Relaxed structures from a DFT study of interstitial B in ZrO2 (P21/c)

They can include metastable forms and reference structures, such as a clean host or a free molecule. Learned potentials proposed many of the starting structures, and made any amorphous part.

A periodic cell (BO48Zr24, charge -1), relaxed in r2SCAN:
73
Lattice="6.0144 -5.2253 -5.2696 6.0144 5.2253 -5.2696 3.4302 0 10.5104" pbc="T T T"
O 8.478 0.777 -7.014
Zr 10.236 -0.253 -6.756
Zr 7.357 2.381 -6.356
Zr 7.39 -2.99 -6.288
O 9.079 -1.78 -6.008
O 10.902 1.28 -5.347
O 11.466 -1.232 -5.187
O 6.265 -1.32 -5.141
O 6.145 3.862 -5.145
O 8.067 1.831 -4.367
O 8.084 -3.432 -4.191
Zr 9.923 -2.412 -4.192
Zr 9.863 2.811 -4.204
Zr 12.101 0.226 -3.753
Zr 6.674 -5.044 -3.73
Zr 6.936 0.164 -3.735
O 8.714 -0.848 -3.478
O 5.406 1.324 -2.783
O 10.519 1.338 -2.76
O 5.197 -3.856 -2.681
O 11.021 -1.355 -2.561
O 5.842 -1.34 -2.524
O 5.787 3.847 -2.522
O 2.726 1.272 -2.214
O 7.567 -4.423 -1.785
O 7.71 0.819 -1.821
O 12.847 0.888 -1.837
Zr 9.427 -0.251 -1.557
Zr 14.57 -0.241 -1.542
Zr 4.083 -0.069 -1.438
Zr 6.569 2.379 -1.178
Zr 6.457 -2.802 -1.121
O 3.116 -1.853 -0.858
O 8.305 3.455 -0.943
O 8.245 -1.781 -0.847
O 5.133 1.338 -0.152
O 10.081 1.246 -0.146
O 5.418 -1.27 0.128
O 10.566 -1.297 0.1
B 2.618 0.488 0.454
O 7.244 -3.477 0.811
O 7.344 1.735 0.775
O 12.355 1.735 0.824
Zr 8.992 -2.422 1.092
Zr 9.021 2.817 1.078
Zr 6.118 0.216 1.475
Zr 11.217 0.186 1.515
O 2.694 -0.549 1.557
O 7.809 -0.913 1.787
O 12.929 -0.93 1.817
O 7.825 4.344 1.776
O 9.65 -3.96 2.517
O 4.516 1.324 2.495
O 9.657 1.326 2.483
O 10.11 -1.431 2.744
O 4.89 -1.344 2.714
O 10.151 3.866 2.748
O 6.874 0.882 3.337
Zr 8.582 -0.273 3.717
Zr 3.363 -0.156 3.708
Zr 5.618 -2.835 4.147
Zr 5.659 2.36 4.082
O 7.319 3.495 4.411
O 7.31 -1.687 4.473
O 9.23 1.206 5.113
O 4.03 1.267 5.113
O 9.062 -3.942 5.179
O 4.54 -1.263 5.343
O 6.442 1.591 5.842
Zr 8.059 2.741 6.346
Zr 8.084 -2.356 6.403
Zr 5.199 0.222 6.731
O 6.858 -0.896 7.141

A periodic cell (BO96Zr48, charge +3), relaxed in r2SCAN:
145
Lattice="-4.2916 10.4506 -5.2504 -4.2916 -10.4506 -5.2504 -6.8758 0 10.5295" pbc="T T T"
Zr -7.697 0.213 -8.953
O -8.745 -1.292 -7.775
O -6.942 -4.342 -7.066
O -6.926 0.887 -7.06
Zr -10.356 -0.194 -6.758
Zr -8.13 -2.804 -6.347
Zr -8.106 2.425 -6.333
O -6.377 -1.738 -6.101
O -6.373 3.516 -6.081
O -6.223 -6.96 -6.029
O -4.468 -9.179 -5.396
O -9.687 1.286 -5.352
O -4.536 1.271 -5.36
O -4.546 6.492 -5.365
O -4.567 -3.99 -5.332
O -9.195 -1.253 -5.141
O -7.371 -3.458 -4.436
O -7.355 1.769 -4.427
O -7.367 6.986 -4.404
Zr -5.67 -2.341 -4.15
Zr -5.648 -7.609 -4.096
Zr -10.758 -2.39 -4.141
Zr -5.615 2.839 -4.141
Zr -5.635 8.076 -4.13
Zr -8.543 -4.992 -3.718
Zr -8.542 0.238 -3.731
Zr -3.4 0.22 -3.714
Zr -8.53 5.436 -3.698
Zr -3.408 5.465 -3.74
Zr -3.5 -4.821 -3.621
O -6.798 -6.075 -3.426
O -11.944 -0.865 -3.424
O -6.803 -0.828 -3.445
O -6.786 4.368 -3.434
O -4.955 -9.076 -2.735
O -10.119 -3.872 -2.723
O -5.018 -3.798 -2.678
O -10.11 1.346 -2.718
O -4.947 1.375 -2.721
O -4.967 6.603 -2.726
O -4.5 -6.515 -2.478
O -9.616 -1.339 -2.508
O -4.48 -1.306 -2.495
O -9.651 3.889 -2.483
O -4.446 3.905 -2.502
O -7.798 -4.345 -1.799
O -2.627 -4.313 -1.804
O -12.921 0.895 -1.782
O -7.781 0.877 -1.799
O -2.613 0.901 -1.8
O -7.791 6.088 -1.781
Zr -6.086 -5.435 -1.47
Zr -11.176 -0.238 -1.523
Zr -6.046 -0.196 -1.505
Zr -6.039 5.019 -1.511
Zr -8.958 -2.825 -1.087
Zr -8.921 2.404 -1.114
Zr -3.785 2.421 -1.093
Zr -8.956 7.623 -1.091
Zr -3.846 -2.782 -1.043
O -7.267 -6.932 -0.759
O -12.382 -1.736 -0.815
O -7.227 -1.733 -0.798
O -2.1 -1.734 -0.797
O -7.216 3.483 -0.81
O -7.231 8.721 -0.809
O -5.393 -3.956 -0.07
O -10.552 -3.931 -0.089
O -10.553 1.284 -0.09
O -5.356 1.289 -0.106
O -10.544 6.501 -0.083
O -5.397 6.506 -0.102
O -10.07 -6.473 0.127
O -4.923 -6.491 0.148
O -10.051 -1.256 0.122
O -4.909 -1.257 0.133
O -10.073 3.964 0.112
O -4.887 3.968 0.121
O -8.225 -8.721 0.834
O -8.197 -3.516 0.829
O -8.247 1.767 0.846
O -3.043 1.773 0.84
O -8.218 6.996 0.842
O -13.394 -3.429 0.864
O -13.447 2.065 0.937
Zr -6.493 -7.625 1.131
Zr -11.642 -2.375 1.108
Zr -6.471 -2.411 1.118
Zr -6.477 2.842 1.12
Zr -11.348 2.736 1.177
Zr -9.403 -4.994 1.544
Zr -4.249 0.231 1.543
Zr -9.373 5.488 1.549
Zr -9.342 0.168 1.557
O -12.943 4.275 1.74
O -7.648 -0.887 1.83
O -2.505 -0.841 1.818
O -12.783 -0.742 1.757
O -7.673 4.367 1.819
O -7.74 -6.183 1.945
O -10.976 -3.876 2.534
O -5.827 1.345 2.516
O -11.003 6.552 2.536
O -5.849 -3.904 2.554
O -10.92 1.317 2.566
O -5.324 -1.352 2.747
O -5.345 3.89 2.746
O -10.539 -6.592 2.752
O -10.508 -1.352 2.759
O -10.525 3.881 2.751
O -10.492 9.101 2.753
O -8.654 -4.336 3.468
O -8.632 0.853 3.478
O -3.495 0.896 3.455
O -8.664 6.101 3.471
Zr -12.111 -5.371 3.686
Zr -6.922 -5.397 3.748
Zr -6.899 -0.221 3.75
Zr -6.907 5.03 3.739
Zr -12.075 -0.206 3.759
Zr -12.059 5.037 3.79
Zr -9.94 -8.171 3.964
Zr -9.838 -2.815 4.185
Zr -9.809 2.378 4.206
Zr -4.691 2.407 4.162
Zr -9.83 7.638 4.176
O -8.101 3.491 4.441
O -8.103 -1.746 4.458
O -8.327 -6.839 4.723
O -6.25 1.275 5.136
O -10.939 -1.268 5.395
O -5.771 -1.271 5.373
O -10.925 3.973 5.38
O -10.933 9.191 5.394
O -10.613 -6.539 5.527
B -9.251 -6.921 5.922
O -9.102 -3.468 6.112
O -9.086 1.752 6.096
Zr -7.363 2.85 6.332
Zr -7.35 -2.392 6.376
Zr -5.092 0.184 6.743
O -8.548 -0.883 7.095
O -8.54 4.394 7.051
O -6.708 1.297 7.71
Zr -7.805 -0.253 8.996

A periodic cell (BO96Zr48, charge +1), relaxed in r2SCAN:
145
Lattice="-4.2916 10.4506 -5.2504 -4.2916 -10.4506 -5.2504 -6.8758 0 10.5295" pbc="T T T"
Zr -7.971 0.211 -8.885
O -8.804 -1.33 -7.732
O -6.924 -4.357 -7.058
O -6.969 0.896 -7.107
Zr -10.417 -0.227 -6.704
Zr -8.11 -2.841 -6.335
Zr -8.123 2.417 -6.313
O -6.38 -1.718 -6.111
O -6.382 3.491 -6.045
O -4.531 -3.959 -5.384
O -4.539 1.267 -5.366
O -4.534 6.482 -5.358
O -4.492 -9.15 -5.312
O -9.69 1.262 -5.336
O -9.212 -1.276 -5.123
O -7.352 -3.476 -4.44
O -7.35 1.737 -4.428
O -7.366 6.956 -4.432
Zr -5.62 -2.395 -4.15
Zr -5.658 8.025 -4.153
Zr -5.664 -7.566 -4.147
Zr -10.784 -2.374 -4.098
Zr -5.626 2.843 -4.133
Zr -8.554 -4.996 -3.721
Zr -3.381 -5.014 -3.732
Zr -8.552 0.206 -3.705
Zr -3.38 0.215 -3.717
Zr -8.553 5.434 -3.704
Zr -3.376 5.452 -3.733
O -6.789 -0.869 -3.456
O -6.81 -6.068 -3.444
O -11.953 -0.847 -3.422
O -6.811 4.357 -3.427
O -5.069 -9.067 -2.689
O -10.122 -3.887 -2.722
O -4.953 -3.883 -2.749
O -10.099 1.349 -2.718
O -4.943 1.349 -2.737
O -4.955 6.581 -2.731
O -4.481 -6.565 -2.505
O -9.608 -1.348 -2.503
O -4.465 -1.349 -2.515
O -9.637 3.889 -2.49
O -4.472 3.892 -2.511
O -7.776 -4.366 -1.811
O -2.62 -4.363 -1.821
O -12.953 0.891 -1.809
O -7.756 0.864 -1.805
O -2.621 0.874 -1.799
O -7.789 6.1 -1.79
Zr -6.058 -5.446 -1.51
Zr -6.036 -0.226 -1.52
Zr -6.045 5.018 -1.511
Zr -11.22 -0.199 -1.415
Zr -8.943 -2.824 -1.116
Zr -3.822 -2.842 -1.11
Zr -8.913 2.4 -1.119
Zr -3.818 2.401 -1.1
Zr -8.989 7.61 -1.082
O -12.299 -1.942 -0.946
O -7.237 -6.974 -0.805
O -7.189 -1.768 -0.829
O -2.085 -1.759 -0.825
O -7.203 3.495 -0.8
O -2.074 3.494 -0.825
O -7.264 8.699 -0.785
O -10.53 -3.964 -0.101
O -5.383 -3.969 -0.107
O -5.378 1.266 -0.11
O -10.424 1.373 -0.112
O -10.559 6.495 -0.099
O -5.394 6.499 -0.101
O -10.067 -6.494 0.129
O -4.914 -6.501 0.136
O -9.911 -1.318 0.104
O -4.888 -1.274 0.123
O -10.047 3.991 0.132
O -4.885 3.962 0.121
O -8.227 -8.706 0.833
O -8.189 -3.513 0.819
B -12.417 0.099 0.757
O -13.146 1.323 0.77
O -8.177 1.737 0.84
O -3.066 1.75 0.825
O -13.378 -3.43 0.865
O -8.23 6.986 0.858
Zr -11.575 -2.413 1.018
Zr -6.488 -7.637 1.129
Zr -6.479 -2.398 1.106
Zr -6.467 2.829 1.117
Zr -11.53 2.885 1.12
Zr -9.386 -5.004 1.531
Zr -9.395 0.212 1.512
Zr -4.251 0.216 1.529
Zr -9.377 5.463 1.548
O -12.922 -0.785 1.727
O -7.671 -0.884 1.821
O -2.497 -0.854 1.815
O -7.652 4.362 1.817
O -7.685 -6.127 1.854
O -12.853 4.255 1.851
O -10.962 -3.873 2.504
O -5.837 -3.89 2.529
O -11.008 1.341 2.517
O -5.825 1.341 2.526
O -10.985 6.558 2.53
O -10.598 -1.324 2.729
O -10.479 3.874 2.749
O -10.49 -6.586 2.754
O -5.341 -1.353 2.751
O -5.332 3.882 2.751
O -10.495 9.098 2.773
O -8.661 -4.36 3.465
O -8.676 0.849 3.453
O -3.53 0.853 3.471
O -8.692 6.017 3.497
Zr -12.066 -5.434 3.737
Zr -6.93 -5.446 3.743
Zr -6.92 -0.221 3.736
Zr -6.914 4.998 3.739
Zr -12.077 -0.176 3.807
Zr -12.066 4.995 3.757
Zr -9.852 -8.049 4.123
Zr -9.845 -2.824 4.15
Zr -9.817 2.39 4.171
Zr -4.688 2.398 4.168
Zr -9.828 7.598 4.16
O -8.122 -1.738 4.448
O -8.085 3.452 4.439
O -8.127 -6.986 4.516
O -6.264 1.263 5.156
O -10.902 -6.511 5.394
O -10.928 -1.262 5.384
O -5.79 -1.275 5.38
O -10.919 3.951 5.385
O -10.953 9.192 5.406
O -9.081 -3.5 6.077
O -9.086 1.738 6.09
Zr -7.352 -2.404 6.369
Zr -7.348 2.823 6.363
Zr -5.098 0.205 6.789
O -8.529 -0.878 7.094
O -8.515 4.371 7.062
O -6.699 1.341 7.793
Zr -7.782 -0.23 9.002

A periodic cell (BO96Zr48, charge -1), relaxed in r2SCAN:
145
Lattice="-4.2916 10.4506 -5.2504 -4.2916 -10.4506 -5.2504 -6.8758 0 10.5295" pbc="T T T"
Zr -7.671 0.215 -8.971
O -8.785 -1.341 -7.755
O -6.945 -4.353 -7.06
O -6.932 0.879 -7.055
Zr -10.341 -0.197 -6.767
Zr -8.125 2.408 -6.355
Zr -8.115 -2.822 -6.346
O -6.391 -1.737 -6.072
O -6.384 3.488 -6.078
O -4.56 -9.196 -5.354
O -4.569 -3.949 -5.385
O -9.691 1.282 -5.361
O -4.543 1.295 -5.367
O -4.546 6.486 -5.37
O -9.199 -1.259 -5.126
O -7.368 -3.476 -4.429
O -7.367 1.754 -4.43
O -7.365 6.972 -4.442
Zr -5.661 -7.612 -4.13
Zr -10.793 -2.395 -4.134
Zr -5.629 -2.378 -4.143
Zr -5.633 2.836 -4.149
Zr -5.64 8.059 -4.148
Zr -3.418 -4.985 -3.764
Zr -8.557 -4.995 -3.724
Zr -8.546 0.224 -3.726
Zr -3.394 0.236 -3.727
Zr -8.558 5.442 -3.708
Zr -3.396 5.451 -3.725
O -6.837 -6.096 -3.429
O -11.975 -0.866 -3.42
O -6.811 -0.867 -3.445
O -6.808 4.367 -3.449
O -4.964 -9.101 -2.738
O -10.129 -3.874 -2.727
O -5.03 -3.831 -2.714
O -10.123 1.348 -2.734
O -4.974 1.356 -2.739
O -4.97 6.579 -2.744
O -4.525 -6.562 -2.496
O -9.644 -1.337 -2.496
O -4.468 -1.318 -2.511
O -9.634 3.899 -2.51
O -4.486 3.888 -2.515
O -2.654 -4.401 -1.814
O -7.803 -4.347 -1.815
O -12.924 0.926 -1.8
O -7.781 0.851 -1.817
O -2.66 0.865 -1.785
O -7.773 6.105 -1.804
Zr -6.065 -5.428 -1.514
Zr -11.22 -0.229 -1.512
Zr -6.058 -0.223 -1.52
Zr -6.057 5.009 -1.519
Zr -8.977 -2.837 -1.093
Zr -3.823 -2.841 -1.125
Zr -8.957 2.401 -1.131
Zr -3.845 2.398 -1.096
Zr -8.936 7.648 -1.096
O -7.272 -6.921 -0.768
O -2.077 -1.768 -0.85
O -12.407 -1.738 -0.797
O -7.245 -1.736 -0.805
O -7.198 3.451 -0.842
O -2.127 3.483 -0.822
O -7.222 8.739 -0.798
O -10.56 -3.953 -0.105
O -5.393 -3.957 -0.102
O -10.519 1.229 -0.108
O -5.405 1.256 -0.103
O -5.4 6.502 -0.112
O -10.455 6.624 -0.097
O -10.081 -6.484 0.134
O -4.925 -6.49 0.125
O -10.067 -1.287 0.141
O -4.909 -1.282 0.117
O -9.889 3.874 0.071
O -4.917 3.962 0.127
O -8.218 -8.719 0.817
O -13.383 -3.484 0.831
O -8.19 -3.528 0.78
O -13.341 1.669 0.814
O -8.207 1.71 0.823
O -3.091 1.744 0.823
O -8.197 6.956 0.836
Zr -6.508 -7.584 1.146
Zr -11.641 -2.406 1.132
Zr -6.48 -2.409 1.111
Zr -11.51 2.736 1.095
Zr -6.509 2.841 1.113
Zr -4.264 0.22 1.53
Zr -9.49 5.423 1.495
Zr -9.398 -4.998 1.555
Zr -9.369 0.185 1.551
O -12.826 -0.893 1.847
O -7.663 -0.902 1.843
O -2.52 -0.862 1.802
O -12.951 4.193 1.796
O -7.701 4.348 1.813
O -7.744 -6.169 1.948
O -10.991 -3.9 2.529
O -5.812 -3.86 2.532
O -5.828 1.354 2.526
O -11.052 6.553 2.526
O -10.934 1.306 2.559
O -10.523 3.881 2.745
O -10.511 -6.573 2.783
O -10.494 -1.361 2.776
O -5.331 -1.324 2.75
O -5.361 3.891 2.754
O -10.503 9.097 2.764
O -8.6 -4.189 3.363
O -3.494 0.895 3.444
O -8.693 6.093 3.436
O -8.627 0.875 3.472
Zr -6.945 5.017 3.722
Zr -12.086 -5.446 3.761
Zr -12.076 -0.216 3.756
Zr -6.9 -0.213 3.762
Zr -12.076 5.012 3.778
Zr -6.944 -5.34 3.859
Zr -9.915 -8.099 4.194
Zr -9.839 -2.816 4.207
Zr -9.832 2.391 4.175
Zr -4.69 2.41 4.167
Zr -9.846 7.615 4.159
O -8.098 -1.721 4.471
O -8.115 3.499 4.454
O -8.274 -6.873 4.638
O -6.267 1.298 5.161
O -11.013 -6.528 5.397
O -10.969 -1.213 5.384
O -5.763 -1.22 5.38
O -10.935 3.969 5.386
O -10.935 9.177 5.395
B -8.297 -5.734 5.707
O -9.102 1.78 6.101
O -9.261 -3.178 6.257
Zr -7.395 -2.376 6.381
Zr -7.351 2.847 6.376
Zr -5.119 0.235 6.79
O -8.48 -0.749 7.062
O -8.541 4.363 7.082
O -6.699 1.349 7.796
Zr -7.798 -0.221 9.001

A periodic cell (BO96Zr48, atomic moments summing to 0.7 μB), relaxed in r2SCAN:
145
Lattice="-4.2916 10.4506 -5.2504 -4.2916 -10.4506 -5.2504 -6.8758 0 10.5295" pbc="T T T"
Zr -7.603 0.191 -9.084
O -8.782 -1.363 -7.771
O -6.907 -4.334 -7.089
O -6.913 0.832 -7.06
Zr -10.318 -0.208 -6.789
Zr -8.098 -2.82 -6.368
Zr -8.089 2.361 -6.396
O -6.364 -1.754 -6.05
O -6.347 3.447 -6.109
O -4.524 -3.962 -5.369
O -9.667 1.268 -5.364
O -4.505 1.262 -5.362
O -4.549 6.444 -5.369
O -4.658 -9.147 -5.348
O -9.186 -1.263 -5.157
O -7.334 1.742 -4.45
O -7.355 -3.481 -4.424
O -7.384 6.958 -4.435
Zr -10.752 -2.407 -4.17
Zr -5.605 2.823 -4.155
Zr -5.625 -7.639 -4.123
Zr -5.612 -2.402 -4.148
Zr -5.662 8.049 -4.124
Zr -8.491 0.214 -3.76
Zr -8.525 -5.01 -3.726
Zr -3.382 -5.006 -3.733
Zr -3.373 0.216 -3.72
Zr -8.541 5.43 -3.729
Zr -3.372 5.433 -3.737
O -6.769 -0.853 -3.454
O -6.795 4.346 -3.455
O -6.804 -6.091 -3.428
O -11.908 -0.89 -3.419
O -10.066 1.35 -2.751
O -4.979 -9.108 -2.728
O -10.109 -3.897 -2.74
O -4.964 -3.887 -2.737
O -4.956 1.346 -2.735
O -4.951 6.551 -2.75
O -4.467 -6.569 -2.52
O -9.517 -1.392 -2.545
O -4.471 -1.346 -2.511
O -9.626 3.876 -2.508
O -4.463 3.88 -2.515
O -7.787 -4.381 -1.784
O -2.651 -4.385 -1.8
O -7.792 0.854 -1.794
O -2.623 0.877 -1.806
O -7.773 6.088 -1.816
O -12.877 0.747 -1.722
Zr -10.974 -0.187 -1.565
Zr -6.038 -5.454 -1.519
Zr -6.049 -0.222 -1.515
Zr -6.03 5.013 -1.533
Zr -8.951 -2.867 -1.098
Zr -3.82 -2.834 -1.104
Zr -8.927 2.425 -1.085
Zr -3.809 2.391 -1.094
Zr -8.955 7.604 -1.104
O -7.23 -6.984 -0.804
O -7.233 -1.756 -0.812
O -2.112 -1.752 -0.839
O -12.639 -1.473 -0.796
O -12.361 3.393 -0.842
O -7.214 3.495 -0.804
O -2.1 3.503 -0.807
O -7.227 8.702 -0.823
B -13.212 -0.124 -0.613
O -5.412 -3.967 -0.105
O -10.563 -3.949 -0.112
O -10.469 1.299 -0.097
O -5.398 1.266 -0.109
O -10.546 6.499 -0.099
O -5.375 6.497 -0.129
O -10.054 -6.496 0.144
O -4.895 -6.501 0.106
O -10.095 -1.292 0.108
O -4.914 -1.271 0.12
O -10.054 3.979 0.118
O -4.902 3.966 0.12
O -13.34 -3.509 0.774
O -8.232 -3.485 0.849
O -8.189 1.753 0.844
O -3.1 1.766 0.848
O -8.199 6.951 0.802
O -8.209 -8.72 0.878
O -13.494 1.996 1.019
Zr -6.463 -7.62 1.099
Zr -11.621 -2.422 1.149
Zr -6.48 -2.406 1.109
Zr -11.64 2.835 1.127
Zr -6.466 2.835 1.121
Zr -9.393 0.227 1.537
Zr -4.255 0.218 1.533
Zr -9.395 5.453 1.53
Zr -9.391 -5.025 1.551
O -7.652 -6.087 1.812
O -7.667 -0.87 1.807
O -2.532 -0.865 1.808
O -7.671 4.354 1.828
O -12.753 4.455 1.772
O -12.814 -0.967 1.892
O -10.973 -3.876 2.53
O -5.824 -3.895 2.527
O -10.98 1.334 2.52
O -5.824 1.341 2.529
O -10.987 6.561 2.531
O -5.346 -1.356 2.742
O -10.48 9.084 2.736
O -10.501 -6.592 2.783
O -10.466 -1.35 2.753
O -10.48 3.872 2.756
O -5.34 3.871 2.761
O -8.62 6.162 3.434
O -8.667 -4.396 3.496
O -8.644 0.869 3.453
O -3.509 0.856 3.473
Zr -6.917 -5.461 3.746
Zr -6.912 -0.222 3.725
Zr -12.084 4.983 3.737
Zr -6.919 5.006 3.737
Zr -12.075 -5.455 3.756
Zr -12.065 -0.229 3.762
Zr -9.829 -2.829 4.175
Zr -9.822 2.393 4.175
Zr -4.671 2.389 4.165
Zr -9.932 7.562 4.155
Zr -9.881 -8.06 4.262
O -8.083 -1.755 4.439
O -8.092 3.491 4.462
O -6.242 1.257 5.155
O -10.931 -6.487 5.38
O -10.909 -1.274 5.389
O -5.754 -1.27 5.365
O -10.907 3.937 5.389
O -11.033 9.079 5.395
O -9.102 -3.441 6.112
O -9.051 1.733 6.094
Zr -7.352 -2.393 6.362
Zr -7.324 2.816 6.389
Zr -5.086 0.172 6.741
O -8.503 -0.85 7.075
O -8.519 4.34 7.083
O -6.598 1.316 7.809
Zr -7.755 -0.222 9.016

A periodic cell (BO96Zr48, charge +2, atomic moments summing to 0.7 μB), relaxed in r2SCAN:
145
Lattice="-4.2916 10.4506 -5.2504 -4.2916 -10.4506 -5.2504 -6.8758 0 10.5295" pbc="T T T"
Zr -7.993 0.194 -8.881
O -8.801 -1.335 -7.739
O -6.963 0.873 -7.138
O -6.931 -4.368 -7.05
Zr -10.427 -0.229 -6.709
Zr -8.112 -2.847 -6.334
Zr -8.118 2.411 -6.323
O -6.376 -1.722 -6.142
O -6.38 3.481 -6.056
O -4.534 -3.963 -5.379
O -4.538 1.265 -5.371
O -4.529 6.487 -5.353
O -4.494 -9.158 -5.315
O -9.689 1.259 -5.345
O -9.214 -1.278 -5.127
O -7.356 -3.471 -4.441
O -7.345 1.727 -4.442
O -7.377 6.954 -4.433
Zr -5.671 -7.572 -4.154
Zr -5.62 -2.398 -4.156
Zr -5.672 8.018 -4.152
Zr -10.777 -2.393 -4.119
Zr -5.628 2.841 -4.135
Zr -8.556 -4.996 -3.72
Zr -3.39 -5.014 -3.729
Zr -8.54 0.206 -3.723
Zr -3.383 0.213 -3.715
Zr -8.556 5.428 -3.709
Zr -3.39 5.441 -3.722
O -6.794 -0.873 -3.459
O -6.814 -6.066 -3.445
O -11.957 -0.86 -3.434
O -6.815 4.353 -3.432
O -5.07 -9.075 -2.698
O -10.122 -3.883 -2.719
O -4.961 -3.883 -2.748
O -10.106 1.337 -2.728
O -4.953 1.346 -2.738
O -4.963 6.577 -2.726
O -4.486 -6.572 -2.51
O -4.475 -1.35 -2.515
O -9.618 -1.35 -2.504
O -9.638 3.875 -2.495
O -4.478 3.89 -2.509
O -7.786 -4.354 -1.804
O -2.63 -4.366 -1.815
O -12.942 0.901 -1.818
O -7.771 0.863 -1.81
O -2.63 0.873 -1.799
O -7.798 6.091 -1.794
Zr -6.062 -5.447 -1.513
Zr -11.204 -0.21 -1.51
Zr -6.043 -0.224 -1.523
Zr -6.058 5.011 -1.512
Zr -8.947 -2.823 -1.105
Zr -3.83 -2.84 -1.112
Zr -8.933 2.39 -1.113
Zr -3.829 2.396 -1.1
Zr -8.992 7.606 -1.088
O -12.354 -1.826 -0.856
O -7.243 -6.972 -0.81
O -2.089 -1.761 -0.825
O -7.223 -1.747 -0.815
O -7.222 3.481 -0.807
O -2.082 3.484 -0.825
O -7.263 8.691 -0.794
O -10.538 -3.962 -0.098
O -5.398 -3.968 -0.109
O -10.495 1.322 -0.101
O -5.392 1.263 -0.11
O -10.558 6.492 -0.094
O -5.4 6.493 -0.099
O -10.07 -6.494 0.124
O -4.913 -6.505 0.125
O -10.033 -1.275 0.126
O -4.902 -1.276 0.12
O -10.036 3.987 0.132
O -4.901 3.96 0.121
B -12.484 0.272 0.708
O -8.227 -8.713 0.826
O -8.213 -3.493 0.826
O -13.196 1.434 0.76
O -8.202 1.741 0.834
O -3.076 1.748 0.826
O -8.225 6.982 0.846
O -13.387 -3.42 0.894
Zr -6.486 -7.64 1.113
Zr -11.565 -2.509 1.062
Zr -6.477 -2.404 1.107
Zr -6.472 2.831 1.114
Zr -11.519 2.925 1.13
Zr -9.371 -5.025 1.534
Zr -9.366 0.213 1.53
Zr -4.258 0.214 1.527
O -12.794 -0.708 1.601
Zr -9.376 5.477 1.554
O -7.675 -6.126 1.843
O -7.673 -0.888 1.827
O -2.499 -0.854 1.814
O -7.661 4.36 1.822
O -12.849 4.273 1.853
O -10.959 -3.915 2.52
O -5.84 -3.894 2.526
O -11.011 1.339 2.499
O -5.836 1.34 2.522
O -10.983 6.564 2.538
O -10.492 -6.585 2.746
O -10.607 -1.358 2.739
O -5.347 -1.355 2.75
O -5.336 3.881 2.745
O -10.474 3.89 2.758
O -10.497 9.106 2.775
O -8.653 -4.362 3.462
O -8.681 0.846 3.461
O -3.538 0.85 3.469
O -8.663 6.073 3.493
Zr -12.074 -5.444 3.746
Zr -6.922 -5.444 3.741
Zr -6.917 -0.225 3.746
Zr -6.914 4.995 3.731
Zr -12.06 -0.177 3.802
Zr -12.072 5.004 3.764
Zr -9.857 -8.031 4.11
Zr -9.838 -2.834 4.165
Zr -9.821 2.395 4.175
Zr -4.692 2.397 4.163
Zr -9.838 7.62 4.172
O -8.095 3.464 4.44
O -8.12 -6.971 4.511
O -8.121 -1.741 4.453
O -6.268 1.264 5.155
O -10.904 -6.514 5.389
O -10.931 -1.262 5.388
O -5.789 -1.275 5.38
O -10.925 3.951 5.388
O -10.958 9.19 5.412
O -9.083 -3.501 6.084
O -9.092 1.742 6.09
Zr -7.354 -2.403 6.374
Zr -7.356 2.825 6.361
Zr -5.113 0.212 6.782
O -8.531 -0.877 7.094
O -8.522 4.37 7.065
O -6.7 1.344 7.791
Zr -7.791 -0.228 9.003
